Tetragonal Nb3Pd4 from first principles

This crystal was built from Ta3Pt4 (I4/mmm) by replacing Ta by Nb, then replacing Pt by Pd.

Method
VASP relaxed the cell in r2SCAN, with PBE PAW potentials (Nb_sv, Pd), a 450 eV cutoff, Gaussian smearing of 0.1 eV. A copy was also relaxed with PBEsol (VASP), the machine-learned potential MACE-MPA-0 and SG4 (VASP).

Computing times, on virtual CPUs of a shared Intel Xeon server
Method | k-points | One run
r2SCAN (VASP) | 11×11×11 | 4.2 min on 8 CPUs
PBEsol (VASP) | 11×11×11 | 2.5 min on 2 CPUs
SG4 (VASP) | 11×11×11 | 2.9 min on 2 CPUs
MACE-MPA-0 | n/a | under 1 s on 1 CPU
One run is the wall time to compute the 7-atom cell from scratch, at fixed geometry with those k-points, plus any analysis of its bands, orbitals and charges, which differs between methods.

SG4 is a GGA for solids, built on the semiclassical atom's expansion to fourth order. The density of states is a broadened average over interpolated bands, and can be 20% or more from the value at the Fermi level itself.

Structure
data_Nb3Pd4
_symmetry_space_group_name_H-M 'I4/mmm'
_symmetry_Int_Tables_number 139
_cell_length_a 3.335
_cell_length_b 3.335
_cell_length_c 20.508
_cell_angle_alpha 90
_cell_angle_beta 90
_cell_angle_gamma 90
loop_
_atom_site_label
_atom_site_fract_x
_atom_site_fract_y
_atom_site_fract_z
Nb1 0 0 0
Nb2 0 0 0.2926
Pd1 0 0 0.1418
Pd2 0 0 0.4325

Stability
At 0 K, MACE-MPA-0 finds almost no stiffness against one strain.

Properties
Property | Method and value
Formation energy (eV/atom) | r2SCAN gives −0.339, PBEsol gives −0.330, MACE-MPA-0 gives −0.309
Volume per atom (Å³) | r2SCAN gives 16.30, PBEsol gives 15.91, MACE-MPA-0 gives 16.64, SG4 gives 15.90
Density of states at E_F (states/eV per atom) | r2SCAN gives 0.74, PBEsol gives 0.84, SG4 gives 0.83

It has no band gap in r2SCAN, and the states at the Fermi level are mainly Nb d and Pd d.